Relaxed structures: HfWSi2C4

Films of HfWSi2C4 with (11-20) faces were cut to different thicknesses. Each has the bulk's composition, and bare surfaces. Indices refer to the conventional cell of the ordered crystal (P3m1). The in-plane lattice was held at the bulk's, and all atoms relaxed.

HfWSi2C4 (P3m1), relaxed in PBEsol:
{"group": "P3m1", "cell": {"a": 3.189, "c": 11.026}, "sites": [["C", "1a", 0, 0, 0.7655], ["C", "1b", "1/3", "2/3", 0.0242], ["C", "1b", "1/3", "2/3", 0.4733], ["C", "1c", "2/3", "1/3", 0.2487], ["Hf", "1b", "1/3", "2/3", 0.6758], ["Si", "1b", "1/3", "2/3", 0.1985], ["Si", "1c", "2/3", "1/3", 0.4249], ["W", "1a", 0, 0, 0.9411]]}

The (11-20) surface of HfWSi2C4 (P3m1), 4.8 Å film, relaxed in r2SCAN:
24
Lattice="11.024 0 0 0 5.5544 0 0 0 16.1892" pbc="T T F"
Hf 3.48 0.785 6.278
C 2.703 2.75 6.295
C 10.803 1.074 6.466
C 5.529 0.858 6.615
C 8.182 4.697 6.613
Si 9.045 0.709 6.793
W 0.823 2.703 6.849
Si 6.419 4.847 6.796
W 0.601 0.185 8.095
Si 6.276 1.809 8.095
C 8.238 1.864 8.095
Hf 3.534 3.578 8.095
C 5.762 3.635 8.095
Si 8.796 3.699 8.095
C 10.68 3.949 8.095
C 2.636 5.536 8.095
W 0.823 2.703 9.34
Si 9.045 0.709 9.396
Si 6.419 4.847 9.394
C 5.529 0.858 9.574
C 8.182 4.697 9.577
C 10.803 1.074 9.723
Hf 3.48 0.785 9.912
C 2.703 2.75 9.895

The (11-20) surface of HfWSi2C4 (P3m1), 4.8 Å film, relaxed in PBEsol:
24
Lattice="11.0255 0 0 0 5.5234 0 0 0 16.1892" pbc="T T F"
Hf 3.458 0.777 6.292
C 2.713 2.754 6.294
C 10.811 1.098 6.462
C 5.511 0.841 6.613
C 8.188 4.651 6.601
Si 9.057 0.693 6.793
W 0.835 2.718 6.847
Si 6.42 4.806 6.795
W 0.601 0.205 8.095
Si 6.273 1.776 8.095
C 8.236 1.832 8.095
Hf 3.551 3.562 8.095
C 5.772 3.597 8.095
Si 8.792 3.662 8.095
C 10.675 3.941 8.095
C 2.621 5.506 8.095
W 0.835 2.718 9.342
Si 9.057 0.693 9.397
Si 6.42 4.806 9.394
C 5.511 0.841 9.576
C 8.188 4.651 9.588
C 10.811 1.098 9.728
Hf 3.458 0.777 9.898
C 2.713 2.754 9.895

The (11-20) surface of HfWSi2C4 (P3m1), 6.4 Å film, relaxed in r2SCAN:
32
Lattice="11.024 0 0 0 5.5544 0 0 0 17.7838" pbc="T T F"
Hf 3.491 0.751 6.108
C 2.657 2.667 6.189
C 10.831 0.965 6.584
C 5.485 0.933 6.667
C 8.131 4.803 6.699
Si 9.062 0.763 6.87
W 0.781 2.602 6.878
Si 6.372 4.924 6.924
C 10.701 3.897 7.924
C 2.737 5.468 7.902
Si 6.308 1.896 8.038
Hf 3.495 3.487 7.976
Si 8.825 3.743 8.037
C 8.258 1.919 8.071
C 5.738 3.7 8.126
W 0.788 0.066 8.228
W 0.788 2.843 9.556
C 5.738 0.923 9.658
Si 8.825 0.966 9.747
Si 6.308 4.673 9.746
C 8.258 4.696 9.712
Hf 3.495 0.71 9.808
C 10.701 1.12 9.86
C 2.737 2.691 9.881
Si 6.372 2.147 10.86
Si 9.062 3.541 10.914
W 0.781 5.379 10.906
C 8.131 2.026 11.085
C 5.485 3.71 11.117
C 10.831 3.742 11.2
C 2.657 5.444 11.594
Hf 3.491 3.528 11.675

The (11-20) surface of HfWSi2C4 (P3m1), 6.4 Å film, relaxed in PBEsol:
32
Lattice="11.0255 0 0 0 5.5234 0 0 0 17.7838" pbc="T T F"
Hf 3.46 0.718 6.123
C 2.659 2.647 6.185
C 10.839 0.985 6.568
C 5.449 0.937 6.679
C 8.126 4.772 6.689
Si 9.075 0.755 6.875
W 0.794 2.611 6.878
Si 6.363 4.901 6.928
C 10.708 3.907 7.935
C 2.734 5.396 7.923
Si 6.317 1.88 8.046
Hf 3.52 3.421 7.98
Si 8.829 3.726 8.045
C 8.263 1.907 8.075
C 5.745 3.676 8.137
W 0.792 0.108 8.225
C 5.745 0.914 9.647
W 0.792 2.87 9.559
Si 8.829 0.964 9.739
Si 6.317 4.641 9.738
C 8.263 4.668 9.709
Hf 3.52 0.66 9.804
C 10.708 1.145 9.849
C 2.734 2.635 9.861
Si 6.363 2.139 10.855
Si 9.075 3.517 10.909
W 0.794 5.372 10.906
C 8.126 2.011 11.095
C 5.449 3.698 11.105
C 10.839 3.746 11.216
C 2.659 5.408 11.598
Hf 3.46 3.479 11.661

The (11-20) surface of HfWSi2C4 (P3m1), 8.0 Å film, relaxed in r2SCAN:
40
Lattice="11.024 0 0 0 5.5544 0 0 0 19.3784" pbc="T T F"
Hf 3.442 0.714 6.144
C 2.574 2.605 6.137
C 10.81 0.927 6.595
C 8.084 4.858 6.724
C 5.403 1.012 6.786
Si 9.028 0.807 6.862
W 0.754 2.578 6.929
Si 6.332 4.992 6.958
Hf 3.506 3.417 7.87
C 2.682 5.373 7.922
C 10.684 3.873 7.974
Si 6.342 1.949 8.123
C 8.275 1.977 8.101
Si 8.831 3.793 8.077
W 0.708 0.018 8.167
C 5.728 3.752 8.174
Hf 3.746 0.632 9.689
C 5.913 1.002 9.689
Si 8.885 1.001 9.689
C 10.793 1.041 9.689
C 2.828 2.491 9.689
W 0.892 2.836 9.689
Si 6.411 4.703 9.689
C 8.313 4.685 9.689
W 0.708 0.018 11.212
C 5.728 3.752 11.204
Si 6.342 1.949 11.256
C 8.275 1.977 11.277
Si 8.831 3.793 11.302
C 10.684 3.873 11.404
Hf 3.506 3.417 11.508
C 2.682 5.373 11.456
W 0.754 2.578 12.45
Si 6.332 4.992 12.421
Si 9.028 0.807 12.516
C 5.403 1.012 12.592
C 8.084 4.858 12.655
C 10.81 0.927 12.784
Hf 3.442 0.714 13.234
C 2.574 2.605 13.242

The (11-20) surface of HfWSi2C4 (P3m1), 8.0 Å film, relaxed in PBEsol:
40
Lattice="11.0255 0 0 0 5.5234 0 0 0 19.3784" pbc="T T F"
C 2.569 2.539 6.149
Hf 3.405 0.637 6.18
C 10.821 0.956 6.579
C 8.072 4.859 6.727
C 5.339 1.038 6.841
Si 9.043 0.827 6.871
W 0.77 2.589 6.94
Si 6.313 4.995 6.975
Hf 3.554 3.294 7.885
C 10.709 3.887 8.032
C 2.674 5.234 7.958
Si 6.354 1.964 8.138
C 8.277 1.997 8.098
Si 8.845 3.802 8.085
W 0.724 0.07 8.175
C 5.73 3.756 8.196
Hf 3.771 0.521 9.689
C 5.93 1.018 9.689
Si 8.872 1.026 9.689
C 10.762 1.064 9.689
C 2.803 2.386 9.689
W 0.888 2.81 9.689
Si 6.435 4.703 9.689
C 8.324 4.689 9.689
W 0.724 0.07 11.203
Si 6.354 1.964 11.241
C 5.73 3.756 11.183
C 8.277 1.997 11.28
Si 8.845 3.802 11.294
C 10.709 3.887 11.346
C 2.674 5.234 11.421
Hf 3.554 3.294 11.493
W 0.77 2.589 12.438
Si 6.313 4.995 12.403
Si 9.043 0.827 12.508
C 5.339 1.038 12.538
C 8.072 4.859 12.651
C 10.821 0.956 12.799
Hf 3.405 0.637 13.199
C 2.569 2.539 13.229
